Tetragonal K4Mg4SbAs3 from first principles

This crystal was modelled from KMgBi (P4/nmm) by replacing Bi by As, then replacing 25% of the As by Sb in an ordered pattern.

PBEsol: plane-wave DFT (VASP), gave the structure
HSE06: hybrid DFT (VASP), at the PBEsol geometry

Computing times, on virtual CPUs of a shared Intel Xeon server
Method | k-points | One run
PBEsol (VASP) | 4×4×4 | 2.4 min on 1 CPU
HSE06 (VASP) | 2×2×2 | 3.7 min on 1 CPU
One run is the wall time to compute the 12-atom cell from scratch, at fixed geometry with those k-points, plus any analysis of its bands, orbitals and charges, which differs between methods.

The crystal is tetragonal (I4mm). Its primitive cell in POSCAR format:
K4Mg4SbAs3
1.0
-4.5937 4.5937 0
-4.5937 -4.5937 0
4.5937 0 7.8811
Mg K Sb As
4 4 1 3
Direct
0.0075 0.9975 0.0051
0.4975 0.5075 0.0051
0.0075 0.5075 0.0051
0.4975 0.9975 0.0051
0.4237 0.9237 0.3474
0.9281 0.4281 0.3563
0.0708 0.0708 0.6416
0.5708 0.5708 0.6416
0.6458 0.1458 0.7916
0.1574 0.6574 0.8148
0.8466 0.8466 0.1932
0.3466 0.3466 0.1932

At 0 K, PBEsol finds no imaginary vibration at the zone centre. Its PBEsol energy of mixing from KMgAs and KMgSb in the P4/nmm structure is +8 meV/atom.

Property | Method and value
Band gap (eV) | PBEsol gives 1.17, HSE06 gives 1.96
Formation energy (eV/atom) | PBEsol gives −0.651
Volume per atom (Å³) | PBEsol gives 27.72
Bulk modulus (GPa) | PBEsol gives 27
Harmonic-mean electron mass (m_e) | PBEsol gives 0.142
Shear modulus (GPa) | PBEsol gives 18
Debye temperature from elasticity (K) | PBEsol gives 265

In PBEsol the gap is nearly direct in this ordered cell; the valence edge is mainly As p and Sb p.